Relaxed structures: CsNa2As

The crystal structure of CsNa2As was changed from Pmmn to R-3m or R3m. The composition was held, and the atoms and the lattice relaxed within each structure's symmetry.

CsNa2As (Pmmn), relaxed in PBEsol (VASP):
{"group": "Pmmn", "origin": 2, "cell": {"a": 5.08, "b": 6.951, "c": 7.486}, "sites": [["As", "2b", 0.25, 0.75, 0.6965], ["Cs", "2a", 0.25, 0.25, 0.9292], ["Na", "4e", 0.25, 0.0318, 0.3946]]}

CsNa2As (Pmmn), relaxed in PBEsol+D3 (GPAW):
{"group": "Pmmn", "origin": 2, "cell": {"a": 5.029, "b": 6.933, "c": 7.353}, "sites": [["As", "2b", 0.25, 0.75, 0.6943], ["Cs", "2a", 0.25, 0.25, 0.9258], ["Na", "4e", 0.25, 0.0326, 0.3932]]}

CsNa2As (Pmmn), relaxed in AM05 (SIESTA):
{"group": "Pmmn", "origin": 2, "cell": {"a": 5.11, "b": 7.009, "c": 7.546}, "sites": [["As", "2b", 0.25, 0.75, 0.697], ["Cs", "2a", 0.25, 0.25, 0.9277], ["Na", "4e", 0.25, 0.0327, 0.3963]]}

CsNa2As (R-3m), relaxed in r2SCAN (VASP):
{"group": "R-3m", "cell": {"a": 5.051, "c": 18.633}, "sites": [["As", "3b", 0, 0, 0.5], ["Cs", "3a", 0, 0, 0], ["Na", "6c", 0, 0, 0.1952]]}

CsNa2As (R-3m), relaxed in PBEsol+D3 (GPAW):
{"group": "R-3m", "cell": {"a": 4.999, "c": 17.739}, "sites": [["As", "3b", 0, 0, 0.5], ["Cs", "3a", 0, 0, 0], ["Na", "6c", 0, 0, 0.201]]}

CsNa2As (R-3m), relaxed in mBEEF (VASP):
{"group": "R-3m", "cell": {"a": 5.024, "c": 19.087}, "sites": [["As", "3b", 0, 0, 0.5], ["Cs", "3a", 0, 0, 0], ["Na", "6c", 0, 0, 0.1902]]}

CsNa2As (R-3m), relaxed in AM05 (SIESTA):
{"group": "R-3m", "cell": {"a": 5.055, "c": 18.32}, "sites": [["As", "3b", 0, 0, 0.5], ["Cs", "3a", 0, 0, 0], ["Na", "6c", 0, 0, 0.1974]]}

CsNa2As (R3m), relaxed in PBEsol+D3 (GPAW):
{"group": "R3m", "cell": {"a": 5.049, "c": 19.263}, "sites": [["As", "3a", 0, 0, 0.8054], ["Cs", "3a", 0, 0, 0.0005], ["Na", "3a", 0, 0, 0.1812], ["Na", "3a", 0, 0, 0.4691]]}

CsNa2As (R3m), relaxed in mBEEF (VASP):
{"group": "R3m", "cell": {"a": 5.079, "c": 19.865}, "sites": [["As", "3a", 0, 0, 0.807], ["Cs", "3a", 0, 0, 0.9998], ["Na", "3a", 0, 0, 0.1766], ["Na", "3a", 0, 0, 0.4728]]}

CsNa2As (R3m), relaxed in AM05 (SIESTA):
{"group": "R3m", "cell": {"a": 5.113, "c": 19.365}, "sites": [["As", "3a", 0, 0, 0.8049], ["Cs", "3a", 0, 0, 0], ["Na", "3a", 0, 0, 0.1797], ["Na", "3a", 0, 0, 0.4717]]}
